Relaxed structures: BN

In BN, a fraction x of the B atoms was replaced by Ga. Every composition used one cell of 8 atoms with 4 of these sites, and the atoms and the lattice relaxed.

BN (F-43m), relaxed in mBEEF (VASP):
{"group": "F-43m", "cell": {"a": 3.606}, "sites": [["B", "4a", 0, 0, 0], ["N", "4c", 0.25, 0.25, 0.25]]}

GaB3N4 (P-43m), relaxed in r2SCAN (VASP):
{"group": "P-43m", "cell": {"a": 3.859}, "sites": [["B", "3c", 0, 0.5, 0.5], ["Ga", "1a", 0, 0, 0], ["N", "4e", 0.2723, 0.2723, 0.2723]]}

GaB3N4 (P-43m), relaxed in LDA (GPAW):
{"group": "P-43m", "cell": {"a": 3.843}, "sites": [["B", "3c", 0, 0.5, 0.5], ["Ga", "1a", 0, 0, 0], ["N", "4e", 0.2754, 0.2754, 0.2754]]}

GaB3N4 (P-43m), relaxed in TPSS (VASP):
{"group": "P-43m", "cell": {"a": 3.875}, "sites": [["B", "3c", 0, 0.5, 0.5], ["Ga", "1a", 0, 0, 0], ["N", "4e", 0.2729, 0.2729, 0.2729]]}

GaB3N4 (P-43m), relaxed in mBEEF (VASP):
{"group": "P-43m", "cell": {"a": 3.853}, "sites": [["B", "3c", 0, 0.5, 0.5], ["Ga", "1a", 0, 0, 0], ["N", "4e", 0.2724, 0.2724, 0.2724]]}

GaBN2 (P-4m2), relaxed in LDA (GPAW):
{"group": "P-4m2", "cell": {"a": 2.808, "c": 4.24}, "sites": [["B", "1c", 0.5, 0.5, 0.5], ["Ga", "1a", 0, 0, 0], ["N", "2g", 0, 0.5, 0.3061]]}

GaBN2 (P-4m2), relaxed in TPSS (VASP):
{"group": "P-4m2", "cell": {"a": 2.83, "c": 4.259}, "sites": [["B", "1c", 0.5, 0.5, 0.5], ["Ga", "1a", 0, 0, 0], ["N", "2g", 0, 0.5, 0.3016]]}

GaBN2 (P-4m2), relaxed in mBEEF (VASP):
{"group": "P-4m2", "cell": {"a": 2.815, "c": 4.214}, "sites": [["B", "1c", 0.5, 0.5, 0.5], ["Ga", "1a", 0, 0, 0], ["N", "2g", 0, 0.5, 0.2997]]}

Ga3BN4 (P-43m), relaxed in r2SCAN (VASP):
{"group": "P-43m", "cell": {"a": 4.285}, "sites": [["B", "1b", 0.5, 0.5, 0.5], ["Ga", "3d", 0, 0, 0.5], ["N", "4e", 0.2789, 0.2789, 0.7211]]}

Ga3BN4 (P-43m), relaxed in LDA (GPAW):
{"group": "P-43m", "cell": {"a": 4.282}, "sites": [["B", "1b", 0.5, 0.5, 0.5], ["Ga", "3d", 0, 0, 0.5], ["N", "4e", 0.2819, 0.2819, 0.7181]]}

Ga3BN4 (P-43m), relaxed in TPSS (VASP):
{"group": "P-43m", "cell": {"a": 4.304}, "sites": [["B", "1b", 0.5, 0.5, 0.5], ["Ga", "3d", 0, 0, 0.5], ["N", "4e", 0.2798, 0.2798, 0.7202]]}

Ga3BN4 (P-43m), relaxed in mBEEF (VASP):
{"group": "P-43m", "cell": {"a": 4.28}, "sites": [["B", "1b", 0.5, 0.5, 0.5], ["Ga", "3d", 0, 0, 0.5], ["N", "4e", 0.2783, 0.2783, 0.7217]]}

GaN (F-43m), relaxed in TPSS (VASP):
{"group": "F-43m", "cell": {"a": 4.529}, "sites": [["Ga", "4a", 0, 0, 0], ["N", "4c", 0.25, 0.25, 0.25]]}

GaN (F-43m), relaxed in mBEEF (VASP):
{"group": "F-43m", "cell": {"a": 4.498}, "sites": [["Ga", "4a", 0, 0, 0], ["N", "4c", 0.25, 0.25, 0.25]]}
